Crystal record: RhAsTe (Pca21)

This crystal was modelled from RhAsS (Pca21) by replacing S by Te.

How was it computed?
The DFT code relaxed the cell in r2SCAN, with the DFT code's soft PAW datasets, plane waves to 500 eV, Gaussian smearing of 0.02 eV. That geometry also served for the hybrid HSE06. A copy was also relaxed with PBEsol.

Computing times, on virtual CPUs of a shared AMD EPYC server
Method | k-points | One run
r2SCAN | 5×5×5 | 2.9 min on 1 CPU
PBEsol | 5×5×5 | 1.9 min on 1 CPU
HSE06 | 3×3×3 | 80 s on 2 CPUs
DD-RSH-CAM+SOC | 3×3×3 | 6.3 min on 6 CPUs
One run is the wall time to compute the 12-atom cell from scratch, at fixed geometry with those k-points, plus any analysis of its bands, orbitals and charges, which differs between methods. One run of DD-RSH-CAM+SOC leaves out the run for its permittivity.

Spin-orbit coupling is left out of the properties listed below, though the crystal holds Te. For the thermal conductivity, force constants were fitted to randomly displaced supercells, with k-meshes of their own, for the phonons' Boltzmann equation with three-phonon, four-phonon and isotope scattering. The crystal is perfect, ordered and at its 0 K volume, and conduction and scattering by electrons are left out. With r2SCAN or PBEsol, half of about 90 measured crystals came within a fifth and nine in ten within a factor of 2, not counting the softest and most anharmonic, for which no value is given. A learned potential lacks long-range dipole forces, and is typically 10 to 25% from DFT.

Where are the atoms?
The crystal is orthorhombic, Pca21 (No. 29), with a = 6.204 Å, b = 6.218 Å, c = 6.206 Å. Its sites are Te 4a (0.119, 0.136, 0.381); As 4a (0.125, 0.620, 0.125); Rh 4a (0.011, 0.735, 0.496).

What is known of its stability?
At 0 K, r2SCAN finds no imaginary vibration at the zone centre.

What does the calculation predict?
Property | r2SCAN | HSE06 | PBEsol
Band gap (eV) | 0.61 | 0.91 | 0.41
Formation energy (eV/atom) | −0.558 | n/a | −0.527
Volume per atom (Å³) | 19.95 | n/a | 19.43
Mean lattice thermal conductivity at 300 K (W/(m K)) | 17.0 | n/a | n/a
Bulk modulus (GPa) | n/a | n/a | 136

In r2SCAN the gap is indirect; the conduction edge is mainly Rh d and Te p.